Relaxed structures: Ge3Si3P8

In Ge3Si3P8, every Ge atom was replaced by Sn or Pb. Each began in the structure of Ge3Si3P8, and the atoms and the lattice relaxed within its symmetry.

Pb3Si3P8 (P-6), held on the lattice of Ge3Si3P8, relaxed in PBEsol (Quantum ESPRESSO):
{"group": "P-6", "cell": {"a": 9.774, "c": 3.741}, "sites": [["P", "1d", "1/3", "2/3", 0.5], ["P", "1e", "2/3", "1/3", 0], ["P", "3j", 0.0881, 0.4275, 0], ["P", "3k", 0.4681, 0.4352, 0.5], ["Pb", "3j", 0.3429, 0.1961, 0], ["Si", "3k", 0.1843, 0.7798, 0.5]]}
